Trigonal BaNbN2O8 from first principles

BaNbN2O8 was derived from BaNbP2O8 (P-3m1) by replacing P by N.

How was it computed?
Structure relaxed by r2SCAN in the program VASP. Relaxed separately: the machine-learned potential MACE-MPA-0.

Computing times, on virtual CPUs of a shared Intel Xeon server
Method | k-points | One run
r2SCAN (VASP) | 7×7×4 | not given
MS-B86bl (VASP) | 7×7×4 | not given
MACE-MPA-0 | n/a | under 1 s on 1 CPU
PBEsol+DMFT (w2dynamics) | 8×8×4 | 11 min on 8 CPUs
One run is the wall time to compute the 12-atom cell from scratch, at fixed geometry with those k-points, plus any analysis of its bands, orbitals and charges, which differs between methods. DMFT's k-points and times are for primitive cells, which can have fewer atoms, and one run covers its bands and all the iterations of its loop.

A machine-learned potential finds that this structure, once disturbed, distorts and gains at least 311 meV per atom. The density of states is a broadened average over interpolated bands, and can be 20% or more from the value at the Fermi level itself.

Where are the atoms?
The crystal is trigonal (P-3m1). Its primitive cell in POSCAR format:
BaNbN2O8
1.0
0 4.2704 2.4655
0 -4.2704 2.4655
7.5229 0 0
O N Nb Ba
8 2 1 1
Direct
0.3333 0.6667 0.0915
0.6667 0.3333 0.9085
0.1775 0.8225 0.325
0.8225 0.1775 0.675
0.1775 0.3549 0.325
0.8225 0.6451 0.675
0.6451 0.8225 0.325
0.3549 0.1775 0.675
0.3333 0.6667 0.2659
0.6667 0.3333 0.7341
0 0 0.5
0 0 0

What is known of its stability?
At 0 K, MACE-MPA-0 finds it unstable, with imaginary vibration at the zone centre (down to 125i cm⁻¹).

What does the calculation predict?
Method | Formation energy (eV/atom) | Volume per atom (Å³) | Density of states within 0.4 eV of E_F (states/eV per atom)
r2SCAN | −1.120 | 13.20 | 0.20
MACE-MPA-0 | −1.221 | 13.98 | n/a

It has no band gap in r2SCAN, and the states at the Fermi level are mainly Nb d. The hybrid HSE06 in the program VASP has no result, as it failed a test of convergence. Dynamical mean-field theory (PBEsol+DMFT in w2dynamics; U = 3.1 eV and J = 0.48 eV on Nb d; a static U of 6 eV on N p and 8 eV on O p) describes the paramagnet at 600 K. Such results depend on U and J, and some true Mott insulators stay metals. The paramagnet is a metal whose quasiparticles are damped, so its mass enhancement is rough. It has a mass enhancement of 1.9 and no large unscreened d moment.